Computed properties of HfZrSi2 (Pmc21)

The starting structure is that of HfSi (Pnma), with 1/2 of the Hf replaced by Zr in one ordered arrangement.

Method
Structure relaxed by PBE in a DFT program. Relaxed separately: the machine-learned potential PET-MAD-S 1.6.

Computing times, on virtual CPUs of a shared Intel Xeon (Granite Rapids) server
Method | k-points | One run
PBE | 10×7×6 | 94 s on 2 CPUs
r2SCAN | 10×7×6 | 4.2 min on 1 CPU
PET-MAD-S 1.6 | n/a | under 1 s on 1 CPU
One run is the wall time to compute the 8-atom cell from scratch, at fixed geometry with those k-points, plus any analysis of its bands, orbitals and charges, which differs between methods.

The density of states is a broadened average over interpolated bands, and can be 20% or more from the value at the Fermi level itself.

Structure
data_HfZrSi2
_symmetry_space_group_name_H-M 'Pmc21'
_symmetry_Int_Tables_number 26
_cell_length_a 3.798
_cell_length_b 5.285
_cell_length_c 6.958
_cell_angle_alpha 90
_cell_angle_beta 90
_cell_angle_gamma 90
loop_
_atom_site_label
_atom_site_fract_x
_atom_site_fract_y
_atom_site_fract_z
Si1 0 0.3887 0.0429
Si2 0.5 0.1102 0.957
Zr1 0.5 0.3759 0.3241
Hf1 0 0.124 0.676

Properties
Property | PBE | PET-MAD-S 1.6
Formation energy (eV/atom) | −0.880 | −0.922
Volume per atom (Å³) | 17.46 | 17.31
Bulk modulus (GPa) | n/a | 134
Density of states at E_F (states/eV per atom) | 0.24 | n/a

It has no band gap in PBE, and the states at the Fermi level are mainly Zr d and Hf d.

Stability
At 0 K, PET-MAD-S 1.6 finds no imaginary vibration in a supercell of 32 atoms.